Monoclinic CaY2Te3Se from first principles

This crystal was modelled from CaY2Te4 (P2/m) by replacing 25% of the Te by Se in an ordered pattern.

Method
PBEsol: plane-wave DFT (VASP), gave the structure
PET-OMat-S: machine-learned potential, relaxed for itself
revPBE: plane-wave DFT (GPAW), at the PBEsol geometry
PW91: all-electron DFT (FLEUR), at the PBEsol geometry

Computing times, on virtual CPUs of a shared server
Method | k-points | One run
PBEsol (VASP) | 4×6×4 | not given
revPBE (GPAW) | 4×6×4 | 5.8 min on 2 CPUs
PW91 (FLEUR) | 4×6×4 | not given
PET-OMat-S | n/a | under 1 s on 1 CPU
One run is the wall time to compute the 7-atom cell from scratch, at fixed geometry with those k-points, plus any analysis of its bands, orbitals and charges, which differs between methods.

Spin-orbit coupling is left out of the properties listed below, though the crystal holds Te.

Properties
Property | Method and value
Band gap (eV) | PBEsol gives 0.32, revPBE gives 0.46, PW91 gives 0.41
Formation energy (eV/atom) | PBEsol gives −1.581, PET-OMat-S gives −1.598
Volume per atom (Å³) | PBEsol gives 31.38, PET-OMat-S gives 33.07
Bulk modulus (GPa) | PBEsol gives 38, PET-OMat-S gives 35
Harmonic-mean electron mass (m_e) | PBEsol gives 0.339
Harmonic-mean hole mass (m_e) | PBEsol gives 0.30
Shear modulus (GPa) | PBEsol gives 24, PET-OMat-S gives 22
Debye temperature from elasticity (K) | PBEsol gives 227, PET-OMat-S gives 221

In PBEsol the gap is direct; the valence edge is mainly Te p; the conduction edge is mainly Y d.

Stability
At 0 K, PBEsol finds no imaginary vibration at the zone centre. Its PBEsol energy of mixing from CaY2Te4 and CaY2Se4 in the P2/m structure is +5 meV/atom.

Structure
The crystal is monoclinic (Pm). Its primitive cell in POSCAR format:
CaY2Te3Se
1.0
7.3193 0 -0.1305
0 4.2331 0
-2.4409 0 7.134
Ca Y Se Te
1 2 1 3
Direct
0.5183 0 0.5115
0.9907 0 0.9871
0.4999 0.5 0.995
0.7493 0.5 0.7704
0.2377 0 0.7415
0.2445 0.5 0.2464
0.7596 0 0.248

Ca has 2 Se at 2.98 and 4 Te at 3.08 to 3.12 Å.